Relaxed structures: RhAl

In RhAl, every Al atom was replaced by Zn or Pt. Each began in the structure of RhAl, and the atoms and the lattice relaxed within its symmetry.

RhAl (Pm-3m), relaxed in TM (VASP):
{"group": "Pm-3m", "cell": {"a": 2.975}, "sites": [["Al", "1b", 0.5, 0.5, 0.5], ["Rh", "1a", 0, 0, 0]]}

RhZn (Pm-3m), relaxed in SCAN (VASP):
{"group": "Pm-3m", "cell": {"a": 2.973}, "sites": [["Rh", "1a", 0, 0, 0], ["Zn", "1b", 0.5, 0.5, 0.5]]}

RhZn (Pm-3m), relaxed in TM (VASP):
{"group": "Pm-3m", "cell": {"a": 2.981}, "sites": [["Rh", "1a", 0, 0, 0], ["Zn", "1b", 0.5, 0.5, 0.5]]}

RhZn (Pm-3m), relaxed in HSE06 (our DFT code):
{"group": "Pm-3m", "cell": {"a": 2.992}, "sites": [["Rh", "1a", 0, 0, 0], ["Zn", "1b", 0.5, 0.5, 0.5]]}

RhPt (Pm-3m), unstable to distortion according to a learned potential, relaxed in r2SCAN (our DFT code):
{"group": "Pm-3m", "cell": {"a": 3.093}, "sites": [["Pt", "1b", 0.5, 0.5, 0.5], ["Rh", "1a", 0, 0, 0]]}

RhPt (Pm-3m), unstable to distortion according to a learned potential, relaxed in PBEsol (our DFT code):
{"group": "Pm-3m", "cell": {"a": 3.076}, "sites": [["Pt", "1b", 0.5, 0.5, 0.5], ["Rh", "1a", 0, 0, 0]]}

RhPt (Pm-3m), unstable to distortion according to a learned potential, relaxed in LDA (VASP):
{"group": "Pm-3m", "cell": {"a": 3.06}, "sites": [["Pt", "1b", 0.5, 0.5, 0.5], ["Rh", "1a", 0, 0, 0]]}

RhPt (Pm-3m), unstable to distortion according to a learned potential, relaxed in SCAN (VASP):
{"group": "Pm-3m", "cell": {"a": 3.071}, "sites": [["Pt", "1b", 0.5, 0.5, 0.5], ["Rh", "1a", 0, 0, 0]]}

RhPt (Pm-3m), unstable to distortion according to a learned potential, relaxed in TM (VASP):
{"group": "Pm-3m", "cell": {"a": 3.085}, "sites": [["Pt", "1b", 0.5, 0.5, 0.5], ["Rh", "1a", 0, 0, 0]]}

RhPt (Pm-3m), unstable to distortion according to a learned potential, relaxed in HSE06 (our DFT code):
{"group": "Pm-3m", "cell": {"a": 3.081}, "sites": [["Pt", "1b", 0.5, 0.5, 0.5], ["Rh", "1a", 0, 0, 0]]}

RhZn (Pm-3m), held on the lattice of RhAl, relaxed in r2SCAN (our DFT code):
{"group": "Pm-3m", "cell": {"a": 2.978}, "sites": [["Rh", "1a", 0, 0, 0], ["Zn", "1b", 0.5, 0.5, 0.5]]}

RhZn (Pm-3m), held on the lattice of RhAl, relaxed in PBEsol (our DFT code):
{"group": "Pm-3m", "cell": {"a": 2.972}, "sites": [["Rh", "1a", 0, 0, 0], ["Zn", "1b", 0.5, 0.5, 0.5]]}

RhZn (Pm-3m), held on the lattice of RhAl, relaxed in LDA (VASP):
{"group": "Pm-3m", "cell": {"a": 2.953}, "sites": [["Rh", "1a", 0, 0, 0], ["Zn", "1b", 0.5, 0.5, 0.5]]}

RhZn (Pm-3m), held on the lattice of RhAl, relaxed in SCAN (VASP):
{"group": "Pm-3m", "cell": {"a": 2.959}, "sites": [["Rh", "1a", 0, 0, 0], ["Zn", "1b", 0.5, 0.5, 0.5]]}

RhZn (Pm-3m), held on the lattice of RhAl, relaxed in TM (VASP):
{"group": "Pm-3m", "cell": {"a": 2.975}, "sites": [["Rh", "1a", 0, 0, 0], ["Zn", "1b", 0.5, 0.5, 0.5]]}

RhZn (Pm-3m), held on the lattice of RhAl, relaxed in HSE06 (our DFT code):
{"group": "Pm-3m", "cell": {"a": 2.968}, "sites": [["Rh", "1a", 0, 0, 0], ["Zn", "1b", 0.5, 0.5, 0.5]]}
